Relaxed structures: Ta6C2N

Biaxial strain was applied to Ta6C2N in the (0001) plane. Positive strain is tensile. The atoms and the rest of the lattice relaxed, so that the only stress is the imposed one.

Ta6C2N (P312), -1.5% biaxial strain in the (0001) plane, relaxed in PBE:
{"group": "P312", "cell": {"a": 5.299, "c": 5.004}, "sites": [["C", "1c", "1/3", "2/3", 0], ["C", "1f", "2/3", "1/3", 0.5], ["N", "1b", 0, 0, 0.5], ["Ta", "6l", 0.3325, 0.0024, 0.7517]]}

Ta6C2N (P312), -0.75% biaxial strain in the (0001) plane, relaxed in PBE:
{"group": "P312", "cell": {"a": 5.339, "c": 4.974}, "sites": [["C", "1c", "1/3", "2/3", 0], ["C", "1f", "2/3", "1/3", 0.5], ["N", "1b", 0, 0, 0.5], ["Ta", "6l", 0.3325, 0.0025, 0.7518]]}

Ta6C2N (P312), +0.75% biaxial strain in the (0001) plane, relaxed in PBE:
{"group": "P312", "cell": {"a": 5.42, "c": 4.915}, "sites": [["C", "1c", "1/3", "2/3", 0], ["C", "1f", "2/3", "1/3", 0.5], ["N", "1b", 0, 0, 0.5], ["Ta", "6l", 0.3326, 0.0026, 0.7519]]}

Ta6C2N (P312), +1.5% biaxial strain in the (0001) plane, relaxed in PBE:
{"group": "P312", "cell": {"a": 5.46, "c": 4.888}, "sites": [["C", "1c", "1/3", "2/3", 0], ["C", "1f", "2/3", "1/3", 0.5], ["N", "1b", 0, 0, 0.5], ["Ta", "6l", 0.3327, 0.0026, 0.7519]]}

Ta6C2N (P312), +1.5% biaxial strain in the (0001) plane, other dimensions held, relaxed in PBE:
{"group": "P312", "cell": {"a": 5.46, "c": 4.944}, "sites": [["C", "1c", "1/3", "2/3", 0], ["C", "1f", "2/3", "1/3", 0.5], ["N", "1b", 0, 0, 0.5], ["Ta", "6l", 0.3327, 0.0025, 0.7515]]}
